Relaxed structures: In3Sn

One point defect at a time was put into In3Sn: In vacancy; Sn-on-In antisite; C interstitial. The perfect cell has 32 atoms. Its lattice was held, and the atoms relaxed.

In3Sn (Pm-3m), relaxed in r2SCAN:
{"group": "Pm-3m", "cell": {"a": 4.739}, "sites": [["In", "3c", 0, 0.5, 0.5], ["Sn", "1a", 0, 0, 0]]}

A neutral In vacancy in In3Sn (Pm-3m), 32-atom cell, relaxed in r2SCAN:
{"group": "P4/mmm", "cell": {"a": 9.477, "c": 9.477}, "sites": [["In", "1b", 0, 0, 0.5], ["In", "1c", 0.5, 0.5, 0], ["In", "1d", 0.5, 0.5, 0.5], ["In", "2e", 0, 0.5, 0.5], ["In", "2f", 0, 0.5, 0], ["In", "8s", 0, 0.2397, 0.2371], ["In", "8t", 0.2457, 0.5, 0.2524], ["Sn", "4j", 0.2507, 0.2507, 0], ["Sn", "4k", 0.2451, 0.2451, 0.5]]}

A neutral In vacancy in In3Sn (Pm-3m), 32-atom cell, relaxed in PBEsol:
{"group": "P4/mmm", "cell": {"a": 9.388, "c": 9.388}, "sites": [["In", "1b", 0, 0, 0.5], ["In", "1c", 0.5, 0.5, 0], ["In", "1d", 0.5, 0.5, 0.5], ["In", "2e", 0, 0.5, 0.5], ["In", "2f", 0, 0.5, 0], ["In", "8s", 0, 0.2413, 0.2403], ["In", "8t", 0.2464, 0.5, 0.2501], ["Sn", "4j", 0.2484, 0.2484, 0], ["Sn", "4k", 0.247, 0.247, 0.5]]}

A neutral Sn-on-In antisite in In3Sn (Pm-3m), 32-atom cell, relaxed in r2SCAN:
{"group": "P4/mmm", "cell": {"a": 9.477, "c": 9.477}, "sites": [["In", "1b", 0, 0, 0.5], ["In", "1c", 0.5, 0.5, 0], ["In", "1d", 0.5, 0.5, 0.5], ["In", "2e", 0, 0.5, 0.5], ["In", "2f", 0, 0.5, 0], ["In", "8s", 0, 0.2498, 0.2501], ["In", "8t", 0.2484, 0.5, 0.2489], ["Sn", "1a", 0, 0, 0], ["Sn", "4j", 0.2508, 0.2508, 0], ["Sn", "4k", 0.2485, 0.2485, 0.5]]}

A neutral Sn-on-In antisite in In3Sn (Pm-3m), 32-atom cell, relaxed in PBEsol:
{"group": "P4/mmm", "cell": {"a": 9.388, "c": 9.388}, "sites": [["In", "1b", 0, 0, 0.5], ["In", "1c", 0.5, 0.5, 0], ["In", "1d", 0.5, 0.5, 0.5], ["In", "2e", 0, 0.5, 0.5], ["In", "2f", 0, 0.5, 0], ["In", "8s", 0, 0.2498, 0.2502], ["In", "8t", 0.2486, 0.5, 0.2489], ["Sn", "1a", 0, 0, 0], ["Sn", "4j", 0.2506, 0.2506, 0], ["Sn", "4k", 0.249, 0.249, 0.5]]}

A neutral C interstitial in In3Sn (Pm-3m), 32-atom cell, relaxed in r2SCAN:
{"group": "R3m", "cell": {"a": 13.403, "c": 16.415}, "sites": [["C", "3a", 0, 0, 0.3789], ["In", "9b", 0.0807, 0.1614, 0.1666], ["In", "9b", 0.0857, 0.1713, 0.6734], ["In", "9b", 0.1711, 0.0856, 0.8339], ["In", "9b", 0.1815, 0.0908, 0.3396], ["In", "18c", 0.0041, 0.2531, 0.5015], ["In", "18c", 0.0863, 0.415, 0.6768], ["Sn", "3a", 0, 0, 0.5126], ["Sn", "3a", 0, 0, 0.987], ["Sn", "9b", 0.0001, 0.5001, 0.5156], ["Sn", "9b", 0.1671, 0.3341, 0.3214]]}

A neutral C interstitial in In3Sn (Pm-3m), 32-atom cell, relaxed in PBEsol:
{"group": "R3m", "cell": {"a": 13.277, "c": 16.261}, "sites": [["C", "3a", 0, 0, 0.3749], ["In", "9b", 0.0827, 0.1655, 0.1689], ["In", "9b", 0.0842, 0.1683, 0.6713], ["In", "9b", 0.1682, 0.0841, 0.8373], ["In", "9b", 0.1823, 0.0912, 0.3339], ["In", "18c", 0.0839, 0.4162, 0.1706], ["In", "18c", 0.0845, 0.4155, 0.6728], ["Sn", "3a", 0, 0, 0.5096], ["Sn", "3a", 0, 0, 0.9988], ["Sn", "9b", 0.1669, 0.3338, 0.8382], ["Sn", "9b", 0.1674, 0.3348, 0.3358]]}
